Relaxed structures: Al2GaBNP3

In Al2GaBNP3, every P atom was replaced by As or Sb. Each began in the structure of Al2GaBNP3, and the atoms and the lattice relaxed within its symmetry.

Al2GaBNAs3 (Amm2), held on the lattice of Al2GaBNP3, relaxed in PBEsol (VASP):
{"group": "Amm2", "cell": {"a": 3.477, "b": 7.091, "c": 10.082}, "sites": [["Al", "4d", 0, 0.2141, 0.768], ["As", "2a", 0, 0, 0.3874], ["As", "4e", 0.5, 0.2302, 0.6133], ["B", "2b", 0.5, 0, 0.4985], ["Ga", "2b", 0.5, 0, 0.9769], ["N", "2a", 0, 0, 0.8747]]}
